Relaxed structures: WAl12

In WAl12, one W atom in 4 was replaced by Cd, Sb or Pb. All runs used one cell of 52 atoms, in which the atoms and the lattice relaxed.

WAl12 (Im-3), relaxed in HISS:
{"group": "Im-3", "cell": {"a": 7.532}, "sites": [["Al", "24g", 0, 0.1858, 0.3078], ["W", "2a", 0, 0, 0]]}

Cd substituting for W in WAl12 (Im-3), 1 in 4, relaxed in r2SCAN:
{"group": "Fm-3", "cell": {"a": 15.134}, "sites": [["Al", "48h", 0, 0.1511, 0.4056], ["Al", "48h", 0, 0.1622, 0.0961], ["Al", "96i", 0.0962, 0.1563, 0.2509], ["Cd", "4a", 0, 0, 0], ["W", "4b", 0, 0, 0.5], ["W", "8c", 0.25, 0.25, 0.25]]}

Cd substituting for W in WAl12 (Im-3), 1 in 4, relaxed in PBEsol:
{"group": "Fm-3", "cell": {"a": 15.139}, "sites": [["Al", "48h", 0, 0.1516, 0.4062], ["Al", "48h", 0, 0.1628, 0.0954], ["Al", "96i", 0.0957, 0.1568, 0.2509], ["Cd", "4a", 0, 0, 0], ["W", "4b", 0, 0, 0.5], ["W", "8c", 0.25, 0.25, 0.25]]}

Cd substituting for W in WAl12 (Im-3), 1 in 4, relaxed in HISS:
{"group": "Fm-3", "cell": {"a": 15.132}, "sites": [["Al", "48h", 0, 0.151, 0.406], ["Al", "48h", 0, 0.1638, 0.0958], ["Al", "96i", 0.0961, 0.1567, 0.2509], ["Cd", "4a", 0, 0, 0], ["W", "4b", 0, 0, 0.5], ["W", "8c", 0.25, 0.25, 0.25]]}

Cd substituting for W in WAl12 (Im-3), 1 in 4, relaxed in HSE06:
{"group": "Fm-3", "cell": {"a": 15.178}, "sites": [["Al", "48h", 0, 0.1511, 0.4059], ["Al", "48h", 0, 0.1637, 0.0958], ["Al", "96i", 0.096, 0.1566, 0.2509], ["Cd", "4a", 0, 0, 0], ["W", "4b", 0, 0, 0.5], ["W", "8c", 0.25, 0.25, 0.25]]}

Sb substituting for W in WAl12 (Im-3), 1 in 4, relaxed in r2SCAN:
{"group": "Fm-3", "cell": {"a": 15.175}, "sites": [["Al", "48h", 0, 0.1507, 0.4061], ["Al", "48h", 0, 0.167, 0.0975], ["Al", "96i", 0.0959, 0.1568, 0.2515], ["Sb", "4a", 0, 0, 0], ["W", "4b", 0, 0, 0.5], ["W", "8c", 0.25, 0.25, 0.25]]}

Sb substituting for W in WAl12 (Im-3), 1 in 4, relaxed in PBEsol:
{"group": "Fm-3", "cell": {"a": 15.184}, "sites": [["Al", "48h", 0, 0.1511, 0.4066], ["Al", "48h", 0, 0.1675, 0.0966], ["Al", "96i", 0.0954, 0.1572, 0.2515], ["Sb", "4a", 0, 0, 0], ["W", "4b", 0, 0, 0.5], ["W", "8c", 0.25, 0.25, 0.25]]}

Sb substituting for W in WAl12 (Im-3), 1 in 4, relaxed in HISS:
{"group": "Fm-3", "cell": {"a": 15.172}, "sites": [["Al", "48h", 0, 0.1505, 0.4065], ["Al", "48h", 0, 0.1687, 0.097], ["Al", "96i", 0.0957, 0.1571, 0.2514], ["Sb", "4a", 0, 0, 0], ["W", "4b", 0, 0, 0.5], ["W", "8c", 0.25, 0.25, 0.25]]}

Sb substituting for W in WAl12 (Im-3), 1 in 4, relaxed in HSE06:
{"group": "Fm-3", "cell": {"a": 15.22}, "sites": [["Al", "48h", 0, 0.1506, 0.4063], ["Al", "48h", 0, 0.1686, 0.097], ["Al", "96i", 0.0957, 0.157, 0.2513], ["Sb", "4a", 0, 0, 0], ["W", "4b", 0, 0, 0.5], ["W", "8c", 0.25, 0.25, 0.25]]}

Pb substituting for W in WAl12 (Im-3), 1 in 4, relaxed in r2SCAN:
{"group": "Fm-3", "cell": {"a": 15.2}, "sites": [["Al", "48h", 0, 0.1502, 0.4057], ["Al", "48h", 0, 0.1684, 0.0983], ["Al", "96i", 0.0962, 0.1568, 0.2514], ["Pb", "4a", 0, 0, 0], ["W", "4b", 0, 0, 0.5], ["W", "8c", 0.25, 0.25, 0.25]]}

Pb substituting for W in WAl12 (Im-3), 1 in 4, relaxed in PBEsol:
{"group": "Fm-3", "cell": {"a": 15.207}, "sites": [["Al", "48h", 0, 0.1506, 0.4062], ["Al", "48h", 0, 0.1689, 0.0974], ["Al", "96i", 0.0957, 0.1572, 0.2514], ["Pb", "4a", 0, 0, 0], ["W", "4b", 0, 0, 0.5], ["W", "8c", 0.25, 0.25, 0.25]]}

Pb substituting for W in WAl12 (Im-3), 1 in 4, relaxed in HISS:
{"group": "Fm-3", "cell": {"a": 15.193}, "sites": [["Al", "48h", 0, 0.1501, 0.4061], ["Al", "48h", 0, 0.1697, 0.0978], ["Al", "96i", 0.096, 0.1571, 0.2513], ["Pb", "4a", 0, 0, 0], ["W", "4b", 0, 0, 0.5], ["W", "8c", 0.25, 0.25, 0.25]]}

Pb substituting for W in WAl12 (Im-3), 1 in 4, relaxed in HSE06:
{"group": "Fm-3", "cell": {"a": 15.243}, "sites": [["Al", "48h", 0, 0.1502, 0.406], ["Al", "48h", 0, 0.1697, 0.0977], ["Al", "96i", 0.0959, 0.1571, 0.2513], ["Pb", "4a", 0, 0, 0], ["W", "4b", 0, 0, 0.5], ["W", "8c", 0.25, 0.25, 0.25]]}
